Ta3Ti2WRu6 (Imm2)

This crystal was modelled from Ta5WMo6 (Immm) by replacing Mo by Ru, then replacing 40% of the Ta by Ti in an ordered pattern.

Method
r2SCAN: meta-GGA DFT, gave the structure
HSE06: hybrid DFT, relaxed for itself
PBEsol: plane-wave DFT, relaxed for itself

Computing times, on virtual CPUs of a shared AMD EPYC server
Method | k-points | One run
r2SCAN | 8×8×8 | 3.8 min on 1 CPU
PBEsol | 8×8×8 | 2.2 min on 1 CPU
r2SCAN+rVV10+SOC | 8×8×8 | 3.8 min on 6 CPUs
HSE06 | 8×8×8 | 97 s on 16 CPUs
One run is the wall time to compute the 12-atom cell from scratch, at fixed geometry with those k-points, plus any analysis of its bands, orbitals and charges, which differs between methods.

HSE06 tends to make a metal's bands too wide and its moments too large, so a GGA is often nearer to measurement. The density of states is a broadened average over interpolated bands, and can be 20% or more from the value at the Fermi level itself.

Structure
{"space_group": "Imm2 (No. 44)", "abc_angstrom": [4.289, 6.642, 12.77], "angles": [90, 90, 90], "sites": [["Ru", "4d", 0, 0.28, 0.5009], ["Ru", "4d", 0, 0.2306, 0.8335], ["Ru", "4d", 0, 0.2392, 0.1663], ["Ti", "2a", 0, 0, 0.0018], ["Ti", "2a", 0, 0, 0.642], ["Ta", "2a", 0, 0, 0.3554], ["Ta", "2b", 0, 0.5, 0.3242], ["Ta", "2b", 0.5, 0, 0.1783], ["W", "2b", 0.5, 0, 0.4968]]}

Stability
At 0 K, the machine-learned potential PET-OMat-S finds it unstable, with imaginary vibration in a supercell of 48 atoms (down to 34i cm⁻¹). Its r2SCAN energy of mixing from Ta5WRu6 and Ti5WRu6 in the Immm structure is +30 meV/atom.

Properties
Property | Method and value
Formation energy (eV/atom) | r2SCAN gives −0.455, HSE06 gives −0.582, PBEsol gives −0.392
Volume per atom (Å³) | r2SCAN gives 15.16, HSE06 gives 15.05, PBEsol gives 14.91
Density of states within 0.4 eV of E_F (states/eV per atom) | r2SCAN gives 0.58, HSE06 gives 0.38, PBEsol gives 0.63

It has no band gap in r2SCAN. It has none in HSE06 either.